Relaxed structures: HfNi3Si4

In HfNi3Si4, every Ni atom was replaced by Co, Ru, Pd or Pt. Each began in the structure of HfNi3Si4, and the atoms and the lattice relaxed within its symmetry.

HfNi3Si4 (Pm), relaxed in PBEsol (GPAW):
{"group": "Pm", "cell": {"a": 4.97, "b": 3.467, "c": 6.511, "beta": 104.82}, "sites": [["Hf", "1b", 0.0997, 0.5, 0.8603], ["Ni", "1a", 0.4732, 0, 0.1672], ["Ni", "1a", 0.9736, 0, 0.2059], ["Ni", "1b", 0.5391, 0.5, 0.6396], ["Si", "1a", 0.201, 0, 0.5691], ["Si", "1a", 0.6457, 0, 0.8768], ["Si", "1b", 0.2762, 0.5, 0.2975], ["Si", "1b", 0.7915, 0.5, 0.3836]]}

HfCo3Si4 (Pm), unstable to distortion according to a learned potential, relaxed in PBEsol (GPAW):
{"group": "Pm", "cell": {"a": 5.096, "b": 3.224, "c": 6.691, "beta": 105.76}, "sites": [["Co", "1a", 0.4778, 0, 0.1654], ["Co", "1a", 0.9709, 0, 0.1995], ["Co", "1b", 0.5456, 0.5, 0.632], ["Hf", "1b", 0.1026, 0.5, 0.8688], ["Si", "1a", 0.2001, 0, 0.5698], ["Si", "1a", 0.6359, 0, 0.882], ["Si", "1b", 0.2798, 0.5, 0.302], ["Si", "1b", 0.7872, 0.5, 0.3804]]}

HfPt3Si4 (Pm), relaxed in PBEsol (GPAW):
{"group": "Pm", "cell": {"a": 5.396, "b": 3.568, "c": 6.889, "beta": 104.45}, "sites": [["Hf", "1b", 0.0771, 0.5, 0.8519], ["Pt", "1a", 0.4339, 0, 0.1086], ["Pt", "1a", 0.9684, 0, 0.2236], ["Pt", "1b", 0.5262, 0.5, 0.6403], ["Si", "1a", 0.1838, 0, 0.5876], ["Si", "1a", 0.6861, 0, 0.8727], ["Si", "1b", 0.3017, 0.5, 0.2916], ["Si", "1b", 0.8227, 0.5, 0.4237]]}

HfPt3Si4 (Pm), held on the lattice of HfNi3Si4, relaxed in PBEsol (GPAW):
{"group": "Pm", "cell": {"a": 4.97, "b": 3.468, "c": 6.511, "beta": 104.82}, "sites": [["Hf", "1b", 0.0849, 0.5, 0.8571], ["Pt", "1a", 0.4496, 0, 0.1212], ["Pt", "1a", 0.9726, 0, 0.2137], ["Pt", "1b", 0.5222, 0.5, 0.6458], ["Si", "1a", 0.1704, 0, 0.5882], ["Si", "1a", 0.6898, 0, 0.8644], ["Si", "1b", 0.2988, 0.5, 0.2955], ["Si", "1b", 0.8117, 0.5, 0.4142]]}
